Cubic Sm4NiGa6Al6 from first principles

The starting structure is that of Er4FeGa12 (Im-3m), with Er replaced by Sm, Fe replaced by Ni, and the Ga on one of its sites replaced by Al.

Method
VASP relaxed the atoms and the lattice in PBE, with PBE PAW potentials (Al, Ni_pv, Ga_d, Sm_3), a 520 eV cutoff, Gaussian smearing of 0.1 eV and 4×4×4 k-points along the computed cell's own vectors. The spins are collinear and spin–orbit coupling is left out, so no moment has an orbital part. An atom's moment is the part within a sphere round it, so the atoms' moments needn't add up to the cell's.

Computing times, on virtual CPUs of a shared Intel Xeon server
Method | k-points | Work | Runs | Total CPU time
PBE (VASP) | 4×4×4 | 1 cell of 17 atoms, relaxed | 1 | 9 min
A total includes any relaxation, mostly from another method's geometry, and further runs for band edges, spin states, other properties or references, whose cells and meshes can differ.

The 4f electrons of Sm are frozen in the core, as in Sm³⁺, so no computed moment includes theirs. By Hund's rules the free ion has 0.71 μB, from spin and orbit together, and a crystal's field can lower that. The PBE formation energy is against the pure elements, each relaxed by the same method, and has no fitted corrections. In a test on known compounds, such values lay typically 0.05 eV per atom from measured enthalpies, and over 0.18 in one case of ten. It doesn't show whether the crystal is stable against other compounds.

Structure
The crystal is cubic (Im-3m). Its 17-atom cell in POSCAR format:
Sm4NiGa6Al6
1.0
-4.3454 4.3454 4.3454
4.3454 -4.3454 4.3454
4.3454 4.3454 -4.3454
Al Ni Ga Sm
6 1 6 4
Direct
0 0.2851 0.2851
0.2851 0 0.2851
0 0.7149 0.7149
0.7149 0 0.7149
0.2851 0.2851 0
0.7149 0.7149 0
0 0 0
0.5 0.75 0.25
0.75 0.5 0.25
0.5 0.25 0.75
0.25 0.5 0.75
0.25 0.75 0.5
0.75 0.25 0.5
0.5 0.5 0.5
0.5 0 0
0 0 0.5
0 0.5 0

Spin moments in μB, without the 4f electrons of Sm, in the same order of atoms:
PBE: 0.00 0.00 0.00 0.00 0.00 0.00 0.00 0.00 0.00 0.00 0.00 0.00 0.00 0.00 0.00 0.00 0.00

Results
Net spin moment of the 17-atom cell, without the 4f electrons of Sm: PBE gives 0.00 μB
Formation energy: PBE gives −0.524 eV/atom
Volume: PBE gives 19.31 Å³ per atom

In PBE the state given has no atom with a moment of 0.1 μB or more, and no gap or one of under 0.1 eV. Its spins started with sizes of 1.5 μB on Ni. The crystal was relaxed from a start with parallel spins. No antiparallel start was tried, and one might keep its moments. The relaxation kept the symmetry of the atoms and their starting spins. Any distortions of under 0.02 Å were then averaged out.